Monoclinic BaMn3Fe4O12 from first principles

The starting structure is that of SrMn7O12 (Im-3), with the Mn on one of its sites replaced by Fe, and Sr replaced by Ba.

VASP relaxed the atoms and the lattice in PBE+U, with PBE PAW potentials (O, Mn_pv, Fe_pv, Ba_sv_GW), a 520 eV cutoff, Gaussian smearing of 0.05 eV, U = 3.9 eV on Mn d, U = 5.3 eV on Fe d and 4×4×4 k-points along the computed cell's own vectors. r2SCAN was run once at that geometry, with no U, from the same starting spins. The spins are collinear and spin–orbit coupling is left out, so no moment has an orbital part. An atom's moment is the part within a sphere round it, so the atoms' moments needn't add up to the cell's. In a test, such moments on V to Ni lay typically 0.2 to 0.4 μB from measured ordered moments. In a test, a search of spin orders like the one below ended with antiparallel spins for three in four known antiferromagnets, and with parallel ones for seven in eight ferromagnets.

Computing times, on virtual CPUs of a shared Intel Xeon server
Method | k-points | Work | Runs | Total CPU time
PBE+U (VASP) | 4×4×4 | 1 cell of 20 atoms, relaxed | 8 | 2.2 h
r2SCAN (VASP) | 4×4×4 | 1 cell of 20 atoms, fixed geometry | 1 | 60 min
A total includes any relaxation, mostly from another method's geometry, and further runs for band edges, spin states, other properties or references, whose cells and meshes can differ.

The relaxed crystal lies within 0.1 Å of the higher symmetry Im-3. In a test of crystals so near a higher symmetry, about one in twenty had stopped over 1 meV per atom short of its minimum. In a metal, r2SCAN tends to overstate moments. The PBE+U formation energy is against the pure elements, each relaxed by the same method but with no U on Mn or Fe. It includes the fitted corrections of Wang et al. (2021) that the Materials Project uses: −0.687 eV for each O, −1.668 eV for each Mn and −2.256 eV for each Fe. In a test on known compounds, such values lay typically 0.05 eV per atom from measured enthalpies, and over 0.18 in one case of ten. It doesn't show whether the crystal is stable against other compounds.

The crystal is monoclinic, C2/m (No. 12), with a = 10.752 Å, b = 7.566 Å, c = 7.600 Å, β = 134.8°. These and the sites are of the conventional cell, and the computed one has 20 atoms.

Element | Site | Position | Spin moment in PBE+U (μB) | Spin moment in r2SCAN (μB)
O | 4i | 0.1802, 0, 0.4962 | 0.00 | 0.05
O | 4i | 0.8222, 0, 0.1402 | −0.17 | −0.18
O | 8j | 0.3159, 0.1795, 0.3176 | −0.04 | 0.00
O | 8j | 0.0003, 0.3164, 0.1806 | 0.03 | 0.04
Mn | 2c | 0, 0, 1/2 | 3.89 | 3.74
Mn | 2d | 0, 1/2, 1/2 | 3.89 | 3.76
Mn | 2b | 0, 1/2, 0 | −3.90 | −3.76
Fe | 4f | 1/4, 1/4, 1/2 | 4.16 | 3.86
Fe | 4e | 1/4, 1/4, 0 | −4.23 | −3.98
Ba | 2a | 0, 0, 0 | 0.00 | 0.00

Property | Method and value
Net spin moment of the 20-atom cell | PBE+U gives 3.42 μB, r2SCAN gives 3.54 μB
Formation energy | PBE+U gives −1.910 eV/atom
Volume | PBE+U gives 10.97 Å³ per atom

In PBE+U the state given has antiparallel spins that don't cancel, and no gap or one of under 0.1 eV. Its spins started with sizes of 5 μB on Mn and 5 μB on Fe. The crystal was first relaxed from a start with parallel spins, and two other patterns of signs were then tried at that geometry. The lower lay 23 meV per atom of Fe or Mn below the first state, so it was relaxed in its turn and is the one given. The first had parallel spins, with a net moment of 31.00 μB for this cell. An order that wasn't tried may lie lower. The relaxation kept the symmetry of the atoms and their starting spins. Any distortions of under 0.02 Å were then averaged out. The crystal started in the space group Im-3 and ended in C2/m. That change may belong to this one state at 0 K, and need not be seen in a sample.